Relaxed structures: NbW2C2N

In NbW2C2N, one N atom in 4 was replaced by O, P or S. All runs used one cell of 24 atoms, in which the atoms and the lattice relaxed.

O substituting for N in NbW2C2N (P3m1), 1 in 4, relaxed in LDA (VASP):
{"group": "P3m1", "cell": {"a": 5.805, "c": 8.518}, "sites": [["C", "1a", 0, 0, 0.4958], ["C", "1a", 0, 0, 0.8267], ["C", "3d", 0.0005, 0.5002, 0.8267], ["C", "3d", 0.0012, 0.5006, 0.4975], ["N", "3d", 0.0008, 0.5004, 0.1753], ["Nb", "1c", "2/3", "1/3", 0], ["Nb", "3d", 0.1676, 0.3353, 0.998], ["O", "1a", 0, 0, 0.1724], ["W", "1c", "2/3", "1/3", 0.3359], ["W", "1c", "2/3", "1/3", 0.6663], ["W", "3d", 0.1665, 0.333, 0.6659], ["W", "3d", 0.1684, 0.3369, 0.3376]]}

P substituting for N in NbW2C2N (P3m1), 1 in 4, relaxed in LDA (VASP):
{"group": "P3m1", "cell": {"a": 5.875, "c": 8.613}, "sites": [["C", "1a", 0, 0, 0.4992], ["C", "1a", 0, 0, 0.8249], ["C", "3d", 0.5019, 0.0039, 0.5007], ["C", "3d", 0.5025, 0.005, 0.8232], ["N", "3d", 0.0033, 0.5017, 0.1778], ["Nb", "1c", "2/3", "1/3", 0.9999], ["Nb", "3d", 0.1734, 0.3468, 0.9919], ["P", "1a", 0, 0, 0.1693], ["W", "1c", "2/3", "1/3", 0.3369], ["W", "1c", "2/3", "1/3", 0.6655], ["W", "3d", 0.1655, 0.3309, 0.6656], ["W", "3d", 0.173, 0.3461, 0.3422]]}

S substituting for N in NbW2C2N (P3m1), 1 in 4, relaxed in LDA (VASP):
{"group": "P3m1", "cell": {"a": 5.869, "c": 8.603}, "sites": [["C", "1a", 0, 0, 0.4987], ["C", "1a", 0, 0, 0.8251], ["C", "3d", 0.5014, 0.0028, 0.5006], ["C", "3d", 0.5016, 0.0033, 0.8238], ["N", "3d", 0.0037, 0.5018, 0.177], ["Nb", "1c", "2/3", "1/3", 0.9999], ["Nb", "3d", 0.173, 0.346, 0.9925], ["S", "1a", 0, 0, 0.1684], ["W", "1c", "2/3", "1/3", 0.3368], ["W", "1c", "2/3", "1/3", 0.6655], ["W", "3d", 0.1657, 0.3314, 0.6657], ["W", "3d", 0.1729, 0.3459, 0.3422]]}
